Relaxed structures: TaNb3C4

One point defect at a time was put into TaNb3C4: C vacancy (next to 4 Nb and 2 Ta); C vacancy (next to 6 Nb); Nb vacancy. The perfect cell has 32 atoms. Its lattice was held, and the atoms relaxed.

A neutral C vacancy (next to 4 Nb and 2 Ta) in TaNb3C4 (Pm-3m), 32-atom cell, relaxed in r2SCAN (VASP):
{"group": "I4/mmm", "cell": {"a": 8.955, "c": 8.955}, "sites": [["C", "2b", 0, 0, 0.5], ["C", "4c", 0, 0.5, 0], ["C", "8h", 0.2486, 0.2486, 0], ["C", "16n", 0, 0.249, 0.2492], ["Nb", "8f", 0.25, 0.25, 0.25], ["Nb", "8i", 0, 0.2605, 0], ["Nb", "8j", 0, 0.2503, 0.5], ["Ta", "4d", 0, 0.5, 0.25], ["Ta", "4e", 0, 0, 0.2626]]}

A neutral C vacancy (next to 4 Nb and 2 Ta) in TaNb3C4 (Pm-3m), 32-atom cell, relaxed in PBEsol (Quantum ESPRESSO):
{"group": "I4/mmm", "cell": {"a": 8.89, "c": 8.89}, "sites": [["C", "2b", 0, 0, 0.5], ["C", "4c", 0, 0.5, 0], ["C", "8h", 0.2487, 0.2487, 0], ["C", "16n", 0, 0.2491, 0.2492], ["Nb", "8f", 0.25, 0.25, 0.25], ["Nb", "8i", 0, 0.26, 0], ["Nb", "8j", 0, 0.2502, 0.5], ["Ta", "4d", 0, 0.5, 0.25], ["Ta", "4e", 0, 0, 0.2616]]}

A neutral C vacancy (next to 6 Nb) in TaNb3C4 (Pm-3m), 32-atom cell, relaxed in r2SCAN (VASP):
{"group": "Im-3m", "cell": {"a": 8.955}, "sites": [["C", "6b", 0, 0, 0.5], ["C", "24h", 0, 0.2486, 0.2486], ["Nb", "12d", 0, 0.25, 0.5], ["Nb", "12e", 0, 0, 0.2628], ["Ta", "8c", 0.25, 0.25, 0.25]]}

A neutral C vacancy (next to 6 Nb) in TaNb3C4 (Pm-3m), 32-atom cell, relaxed in PBEsol (Quantum ESPRESSO):
{"group": "Im-3m", "cell": {"a": 8.89}, "sites": [["C", "6b", 0, 0, 0.5], ["C", "24h", 0, 0.2488, 0.2488], ["Nb", "12d", 0, 0.25, 0.5], ["Nb", "12e", 0, 0, 0.2619], ["Ta", "8c", 0.25, 0.25, 0.25]]}

A neutral Nb vacancy in TaNb3C4 (Pm-3m), 32-atom cell, relaxed in r2SCAN (VASP):
{"group": "I4/mmm", "cell": {"a": 8.955, "c": 8.955}, "sites": [["C", "4d", 0, 0.5, 0.25], ["C", "4e", 0, 0, 0.2522], ["C", "8f", 0.25, 0.25, 0.25], ["C", "8i", 0, 0.2524, 0], ["C", "8j", 0, 0.2503, 0.5], ["Nb", "2b", 0, 0, 0.5], ["Nb", "4c", 0, 0.5, 0], ["Nb", "16n", 0, 0.244, 0.2444], ["Ta", "8h", 0.2457, 0.2457, 0]]}
